Relaxed structures: Ti3InN

Superlattices of Ti3InN and Ti3TlN were built with (001) interfaces. Each has n planes of In and then n of Tl, and n was varied. Each stands free: its atoms and lattice relaxed, so the two kinds of layer share one in-plane lattice. The two pure crystals are given unstrained, in the same structure.

Ti6TlInN2 (P4/mmm), 1 + 1 superlattice, relaxed in PBEsol (VASP):
{"group": "P4/mmm", "cell": {"a": 4.158, "c": 8.297}, "sites": [["In", "1b", 0, 0, 0.5], ["N", "2h", 0.5, 0.5, 0.2492], ["Ti", "1c", 0.5, 0.5, 0], ["Ti", "1d", 0.5, 0.5, 0.5], ["Ti", "4i", 0, 0.5, 0.2521], ["Tl", "1a", 0, 0, 0]]}

Ti6TlInN2 (P4/mmm), 2 + 2 superlattice, relaxed in r2SCAN (VASP):
{"group": "P4/mmm", "cell": {"a": 4.23, "c": 16.481}, "sites": [["In", "2g", 0, 0, 0.3759], ["N", "1c", 0.5, 0.5, 0], ["N", "1d", 0.5, 0.5, 0.5], ["N", "2h", 0.5, 0.5, 0.2497], ["Ti", "2e", 0, 0.5, 0.5], ["Ti", "2f", 0, 0.5, 0], ["Ti", "2h", 0.5, 0.5, 0.1255], ["Ti", "2h", 0.5, 0.5, 0.3754], ["Ti", "4i", 0, 0.5, 0.2529], ["Tl", "2g", 0, 0, 0.126]]}

Ti6TlInN2 (P4/mmm), 2 + 2 superlattice, relaxed in PBEsol (VASP):
{"group": "P4/mmm", "cell": {"a": 4.159, "c": 16.588}, "sites": [["In", "2g", 0, 0, 0.3755], ["N", "1c", 0.5, 0.5, 0], ["N", "1d", 0.5, 0.5, 0.5], ["N", "2h", 0.5, 0.5, 0.2497], ["Ti", "2e", 0, 0.5, 0.5], ["Ti", "2f", 0, 0.5, 0], ["Ti", "2h", 0.5, 0.5, 0.1252], ["Ti", "2h", 0.5, 0.5, 0.3752], ["Ti", "4i", 0, 0.5, 0.2516], ["Tl", "2g", 0, 0, 0.1255]]}

Ti3TlN (Pm-3m), relaxed in r2SCAN (VASP):
{"group": "Pm-3m", "cell": {"a": 4.195}, "sites": [["N", "1b", 0.5, 0.5, 0.5], ["Ti", "3c", 0, 0.5, 0.5], ["Tl", "1a", 0, 0, 0]]}
